Relaxed structures: Ga3In2Sb5

One point defect at a time was put into Ga3In2Sb5: Sb vacancy (site 1 of 5); Ga-on-Sb antisite (site 1 of 5). The perfect cell has 30 atoms. Its lattice was held, and the atoms relaxed.

A neutral Sb vacancy (site 1 of 5) in Ga3In2Sb5 (R3m), 30-atom cell, relaxed in PBEsol:
29
Lattice="0 7.691 0 6.6606 -3.8455 0 -2.2202 -1.2818 -18.135" pbc="T T T"
In 4.062 -4.623 -18.124
In 2.467 -1.861 -18.124
In -0.324 2.377 -17.767
Sb 2.221 1.002 -17.259
Sb -0.241 5.268 -17.259
In 4.694 -2.417 -15.158
In 2.329 1.318 -14.453
In 0.086 5.204 -14.453
Sb 2.499 4.006 -13.632
Sb 4.549 -0.07 -13.463
Sb -0.006 0.13 -13.463
Ga 2.307 3.895 -10.908
Ga 4.488 -0.022 -10.796
Ga 0.005 0.052 -10.796
Sb 2.238 -1.258 -9.95
Sb 4.47 2.567 -9.95
Sb 0.074 2.607 -9.931
Ga 2.203 -1.283 -7.255
Ga 4.43 2.549 -7.255
Ga 0.014 2.572 -7.223
Sb 4.413 -2.579 -6.398
Sb 2.224 1.274 -6.345
Sb -0.005 5.134 -6.345
Ga 4.364 -2.608 -3.699
Ga 2.159 1.285 -3.639
Ga -0.028 5.073 -3.639
Sb 4.401 -0.054 -2.837
Sb -0.067 -0.007 -2.837
Sb 2.139 3.799 -2.652

A neutral Ga-on-Sb antisite (site 1 of 5) in Ga3In2Sb5 (R3m), 30-atom cell, relaxed in PBEsol:
30
Lattice="0 7.691 0 6.6606 -3.8455 0 -2.2202 -1.2818 -18.135" pbc="T T T"
Sb 2.221 1.283 -17.26
Sb 0.001 5.127 -17.26
Ga 4.439 -2.564 -17.127
In 4.441 -2.563 -14.547
In 2.222 1.282 -14.446
In 0.001 5.128 -14.446
Sb -0.022 0.014 -13.38
Sb 4.442 -0.026 -13.38
Sb 2.243 3.859 -13.38
Ga 0.005 -0.003 -10.737
Ga 4.44 0.005 -10.737
Ga 2.216 3.843 -10.737
Sb 2.224 -1.284 -9.905
Sb -0.004 2.561 -9.905
Sb 4.44 2.568 -9.905
Ga 2.221 -1.282 -7.246
Ga -0.001 2.563 -7.245
Ga 4.44 2.564 -7.246
Sb 4.439 -2.565 -6.414
Sb 2.221 1.281 -6.418
Sb 0 5.128 -6.418
Ga 4.453 -2.556 -3.751
Ga 2.206 1.289 -3.754
Ga 0 5.112 -3.754
Sb 0 -0.009 -2.921
Sb 4.433 0.004 -2.921
Sb 2.227 3.849 -2.919
In 4.604 -0.093 -0.089
In 0.001 0.188 -0.089
In 2.055 3.75 -0.087
